Relaxed structures: BaCl2

In BaCl2, one Ba atom in 8 was replaced by Na, Ca or Y. All runs used one cell of 24 atoms, in which the atoms and the lattice relaxed.

Na substituting for Ba in BaCl2 (Fm-3m), 1 in 8, spin-polarized, relaxed in r2SCAN (VASP):
{"group": "Fm-3m", "cell": {"a": 14.592}, "sites": [["Ba", "4b", 0, 0, 0.5], ["Ba", "24d", 0, 0.25, 0.25], ["Cl", "32f", 0.1237, 0.1237, 0.1237], ["Cl", "32f", 0.1251, 0.1251, 0.3749], ["Na", "4a", 0, 0, 0]]}

Na substituting for Ba in BaCl2 (Fm-3m), 1 in 8, spin-polarized, relaxed in PBEsol (GPAW) (doubtful):
{"group": "Fm-3m", "cell": {"a": 14.418}, "sites": [["Ba", "4b", 0, 0, 0.5], ["Ba", "24d", 0, 0.25, 0.25], ["Cl", "32f", 0.1239, 0.1239, 0.1239], ["Cl", "32f", 0.1249, 0.1249, 0.3751], ["Na", "4a", 0, 0, 0]]}

Ca substituting for Ba in BaCl2 (Fm-3m), 1 in 8, relaxed in r2SCAN (VASP):
{"group": "Fm-3m", "cell": {"a": 14.519}, "sites": [["Ba", "4b", 0, 0, 0.5], ["Ba", "24d", 0, 0.25, 0.25], ["Ca", "4a", 0, 0, 0], ["Cl", "32f", 0.1196, 0.1196, 0.1196], ["Cl", "32f", 0.1257, 0.1257, 0.3743]]}

Ca substituting for Ba in BaCl2 (Fm-3m), 1 in 8, relaxed in PBEsol (GPAW):
{"group": "Fm-3m", "cell": {"a": 14.345}, "sites": [["Ba", "4b", 0, 0, 0.5], ["Ba", "24d", 0, 0.25, 0.25], ["Ca", "4a", 0, 0, 0], ["Cl", "32f", 0.1195, 0.1195, 0.1195], ["Cl", "32f", 0.1257, 0.1257, 0.3743]]}

Y substituting for Ba in BaCl2 (Fm-3m), 1 in 8, spin-polarized, relaxed in r2SCAN (VASP):
{"group": "Fm-3m", "cell": {"a": 14.498}, "sites": [["Ba", "4b", 0, 0, 0.5], ["Ba", "24d", 0, 0.25, 0.25], ["Cl", "32f", 0.1188, 0.1188, 0.1188], ["Cl", "32f", 0.1259, 0.1259, 0.3741], ["Y", "4a", 0, 0, 0]]}

Y substituting for Ba in BaCl2 (Fm-3m), 1 in 8, spin-polarized, relaxed in PBEsol (GPAW):
{"group": "Fm-3m", "cell": {"a": 14.305}, "sites": [["Ba", "4b", 0, 0, 0.5], ["Ba", "24d", 0, 0.25, 0.25], ["Cl", "32f", 0.1177, 0.1177, 0.1177], ["Cl", "32f", 0.1259, 0.1259, 0.3741], ["Y", "4a", 0, 0, 0]]}
